Relaxed structures: CoNiGeSi

Biaxial strain was applied to CoNiGeSi in the (001) plane. Positive strain is tensile. Indices refer to the conventional cell of the ordered crystal (Pm). The atoms and the rest of the lattice relaxed, so that the only stress is the imposed one.

CoNiGeSi (Pm), relaxed in LDA (VASP):
{"group": "Pm", "cell": {"a": 5.194, "b": 3.204, "c": 11.532, "beta": 90.18}, "sites": [["Co", "1a", 0.0124, 0, 0.0993], ["Co", "1a", 0.4971, 0, 0.1508], ["Co", "1a", 0.5082, 0, 0.6531], ["Co", "1b", 0.485, 0.5, 0.3465], ["Ge", "1a", 0.1886, 0, 0.7874], ["Ge", "1a", 0.6822, 0, 0.4608], ["Ge", "1a", 0.6851, 0, 0.9659], ["Ge", "1b", 0.8054, 0.5, 0.211], ["Ni", "1a", 0.01, 0, 0.5961], ["Ni", "1b", 0.0037, 0.5, 0.4045], ["Ni", "1b", 0.499, 0.5, 0.8443], ["Ni", "1b", 0.9971, 0.5, 0.9047], ["Si", "1a", 0.1952, 0, 0.2867], ["Si", "1b", 0.3063, 0.5, 0.0433], ["Si", "1b", 0.3213, 0.5, 0.5381], ["Si", "1b", 0.8034, 0.5, 0.7076]]}

CoNiGeSi (Pm), relaxed in PBE (SIESTA):
{"group": "Pm", "cell": {"a": 5.33, "b": 3.264, "c": 11.805, "beta": 90.19}, "sites": [["Co", "1a", 0.0135, 0, 0.0988], ["Co", "1a", 0.4942, 0, 0.1516], ["Co", "1a", 0.5088, 0, 0.6531], ["Co", "1b", 0.4827, 0.5, 0.346], ["Ge", "1a", 0.1866, 0, 0.7868], ["Ge", "1a", 0.6805, 0, 0.4606], ["Ge", "1a", 0.6826, 0, 0.9669], ["Ge", "1b", 0.8068, 0.5, 0.2116], ["Ni", "1a", 0.0104, 0, 0.5955], ["Ni", "1b", 0.0065, 0.5, 0.405], ["Ni", "1b", 0.5, 0.5, 0.8436], ["Ni", "1b", 0.9982, 0.5, 0.9055], ["Si", "1a", 0.1918, 0, 0.2862], ["Si", "1b", 0.308, 0.5, 0.0429], ["Si", "1b", 0.3242, 0.5, 0.538], ["Si", "1b", 0.8054, 0.5, 0.7078]]}

CoNiGeSi (Pm), -1% biaxial strain in the (001) plane, relaxed in LDA (VASP):
{"group": "Pm", "cell": {"a": 5.142, "b": 3.172, "c": 11.65, "beta": 90.19}, "sites": [["Co", "1a", 0.0118, 0, 0.0998], ["Co", "1a", 0.4976, 0, 0.1504], ["Co", "1a", 0.5076, 0, 0.6525], ["Co", "1b", 0.4861, 0.5, 0.3471], ["Ge", "1a", 0.1881, 0, 0.7863], ["Ge", "1a", 0.6827, 0, 0.4618], ["Ge", "1a", 0.6851, 0, 0.9668], ["Ge", "1b", 0.8058, 0.5, 0.2119], ["Ni", "1a", 0.0097, 0, 0.5964], ["Ni", "1b", 0.0038, 0.5, 0.4037], ["Ni", "1b", 0.4993, 0.5, 0.8448], ["Ni", "1b", 0.9973, 0.5, 0.9043], ["Si", "1a", 0.1959, 0, 0.2858], ["Si", "1b", 0.3058, 0.5, 0.0425], ["Si", "1b", 0.3204, 0.5, 0.5375], ["Si", "1b", 0.8031, 0.5, 0.7084]]}

CoNiGeSi (Pm), -1% biaxial strain in the (001) plane, relaxed in PBE (SIESTA):
{"group": "Pm", "cell": {"a": 5.277, "b": 3.232, "c": 11.921, "beta": 90.21}, "sites": [["Co", "1a", 0.0132, 0, 0.0993], ["Co", "1a", 0.4954, 0, 0.1512], ["Co", "1a", 0.5077, 0, 0.6526], ["Co", "1b", 0.4841, 0.5, 0.3465], ["Ge", "1a", 0.1853, 0, 0.786], ["Ge", "1a", 0.6803, 0, 0.4616], ["Ge", "1a", 0.6826, 0, 0.9676], ["Ge", "1b", 0.8081, 0.5, 0.2124], ["Ni", "1a", 0.01, 0, 0.5958], ["Ni", "1b", 0.0065, 0.5, 0.404], ["Ni", "1b", 0.5001, 0.5, 0.8441], ["Ni", "1b", 0.9987, 0.5, 0.9055], ["Si", "1a", 0.193, 0, 0.2853], ["Si", "1b", 0.3079, 0.5, 0.0423], ["Si", "1b", 0.3227, 0.5, 0.5374], ["Si", "1b", 0.8045, 0.5, 0.7085]]}

CoNiGeSi (Pm), +1% biaxial strain in the (001) plane, relaxed in LDA (VASP):
{"group": "Pm", "cell": {"a": 5.246, "b": 3.236, "c": 11.417, "beta": 90.16}, "sites": [["Co", "1a", 0.0129, 0, 0.0989], ["Co", "1a", 0.4966, 0, 0.1511], ["Co", "1a", 0.5086, 0, 0.6535], ["Co", "1b", 0.484, 0.5, 0.346], ["Ge", "1a", 0.1891, 0, 0.7884], ["Ge", "1a", 0.682, 0, 0.4599], ["Ge", "1a", 0.6853, 0, 0.9649], ["Ge", "1b", 0.8049, 0.5, 0.21], ["Ni", "1a", 0.0101, 0, 0.5958], ["Ni", "1b", 0.0038, 0.5, 0.4052], ["Ni", "1b", 0.4987, 0.5, 0.8439], ["Ni", "1b", 0.9968, 0.5, 0.905], ["Si", "1a", 0.1948, 0, 0.2876], ["Si", "1b", 0.3066, 0.5, 0.044], ["Si", "1b", 0.3221, 0.5, 0.5388], ["Si", "1b", 0.8037, 0.5, 0.7069]]}

CoNiGeSi (Pm), +1% biaxial strain in the (001) plane, relaxed in PBE (SIESTA):
{"group": "Pm", "cell": {"a": 5.383, "b": 3.297, "c": 11.694, "beta": 90.16}, "sites": [["Co", "1a", 0.014, 0, 0.0985], ["Co", "1a", 0.4931, 0, 0.1517], ["Co", "1a", 0.5093, 0, 0.6536], ["Co", "1b", 0.4813, 0.5, 0.3454], ["Ge", "1a", 0.187, 0, 0.7878], ["Ge", "1a", 0.6803, 0, 0.4596], ["Ge", "1a", 0.6829, 0, 0.966], ["Ge", "1b", 0.8063, 0.5, 0.2108], ["Ni", "1a", 0.0111, 0, 0.5952], ["Ni", "1b", 0.0063, 0.5, 0.406], ["Ni", "1b", 0.5001, 0.5, 0.8431], ["Ni", "1b", 0.998, 0.5, 0.9059], ["Si", "1a", 0.1911, 0, 0.2872], ["Si", "1b", 0.3082, 0.5, 0.0435], ["Si", "1b", 0.3251, 0.5, 0.5386], ["Si", "1b", 0.8059, 0.5, 0.707]]}

CoNiGeSi (Pm), +2% biaxial strain in the (001) plane, relaxed in LDA (VASP):
{"group": "Pm", "cell": {"a": 5.298, "b": 3.268, "c": 11.302, "beta": 90.13}, "sites": [["Co", "1a", 0.0134, 0, 0.0985], ["Co", "1a", 0.4959, 0, 0.1513], ["Co", "1a", 0.509, 0, 0.654], ["Co", "1b", 0.4831, 0.5, 0.3454], ["Ge", "1a", 0.1898, 0, 0.7895], ["Ge", "1a", 0.6817, 0, 0.4589], ["Ge", "1a", 0.6859, 0, 0.9639], ["Ge", "1b", 0.8044, 0.5, 0.2091], ["Ni", "1a", 0.01, 0, 0.5956], ["Ni", "1b", 0.0039, 0.5, 0.406], ["Ni", "1b", 0.4984, 0.5, 0.8435], ["Ni", "1b", 0.9966, 0.5, 0.9054], ["Si", "1a", 0.1945, 0, 0.2886], ["Si", "1b", 0.3067, 0.5, 0.0448], ["Si", "1b", 0.3228, 0.5, 0.5395], ["Si", "1b", 0.8039, 0.5, 0.7062]]}

CoNiGeSi (Pm), +2% biaxial strain in the (001) plane, relaxed in PBE (SIESTA):
{"group": "Pm", "cell": {"a": 5.436, "b": 3.33, "c": 11.586, "beta": 90.1}, "sites": [["Co", "1a", 0.0151, 0, 0.0981], ["Co", "1a", 0.4925, 0, 0.1519], ["Co", "1a", 0.5096, 0, 0.6539], ["Co", "1b", 0.48, 0.5, 0.3447], ["Ge", "1a", 0.1878, 0, 0.7888], ["Ge", "1a", 0.6799, 0, 0.4587], ["Ge", "1a", 0.684, 0, 0.9651], ["Ge", "1b", 0.8055, 0.5, 0.2096], ["Ni", "1a", 0.0105, 0, 0.5953], ["Ni", "1b", 0.0067, 0.5, 0.4064], ["Ni", "1b", 0.5, 0.5, 0.8431], ["Ni", "1b", 0.9979, 0.5, 0.9064], ["Si", "1a", 0.1908, 0, 0.2881], ["Si", "1b", 0.3086, 0.5, 0.0442], ["Si", "1b", 0.3254, 0.5, 0.5392], ["Si", "1b", 0.8057, 0.5, 0.7064]]}

CoNiGeSi (Pm), +2% biaxial strain in the (001) plane, other dimensions held, relaxed in LDA (VASP):
{"group": "Pm", "cell": {"a": 5.298, "b": 3.268, "c": 11.532, "beta": 90.18}, "sites": [["Co", "1a", 0.0121, 0, 0.0997], ["Co", "1a", 0.4952, 0, 0.1505], ["Co", "1a", 0.5076, 0, 0.6529], ["Co", "1b", 0.4848, 0.5, 0.3463], ["Ge", "1a", 0.1908, 0, 0.7884], ["Ge", "1a", 0.6829, 0, 0.4599], ["Ge", "1a", 0.6867, 0, 0.9651], ["Ge", "1b", 0.8033, 0.5, 0.2099], ["Ni", "1a", 0.0089, 0, 0.5965], ["Ni", "1b", 0.0051, 0.5, 0.4046], ["Ni", "1b", 0.5, 0.5, 0.8443], ["Ni", "1b", 0.9981, 0.5, 0.9047], ["Si", "1a", 0.1965, 0, 0.2876], ["Si", "1b", 0.3048, 0.5, 0.0444], ["Si", "1b", 0.3214, 0.5, 0.5385], ["Si", "1b", 0.8018, 0.5, 0.7067]]}

CoNiGeSi (Pm), +2% biaxial strain in the (001) plane, other dimensions held, relaxed in PBE (SIESTA):
{"group": "Pm", "cell": {"a": 5.436, "b": 3.33, "c": 11.805, "beta": 90.19}, "sites": [["Co", "1a", 0.0137, 0, 0.099], ["Co", "1a", 0.4924, 0, 0.1511], ["Co", "1a", 0.5079, 0, 0.653], ["Co", "1b", 0.4819, 0.5, 0.3454], ["Ge", "1a", 0.1886, 0, 0.788], ["Ge", "1a", 0.6806, 0, 0.4598], ["Ge", "1a", 0.6842, 0, 0.966], ["Ge", "1b", 0.8052, 0.5, 0.2104], ["Ni", "1a", 0.0092, 0, 0.596], ["Ni", "1b", 0.0082, 0.5, 0.405], ["Ni", "1b", 0.5016, 0.5, 0.8438], ["Ni", "1b", 0.9992, 0.5, 0.9061], ["Si", "1a", 0.1931, 0, 0.2871], ["Si", "1b", 0.3068, 0.5, 0.0442], ["Si", "1b", 0.3239, 0.5, 0.5384], ["Si", "1b", 0.8035, 0.5, 0.7069]]}
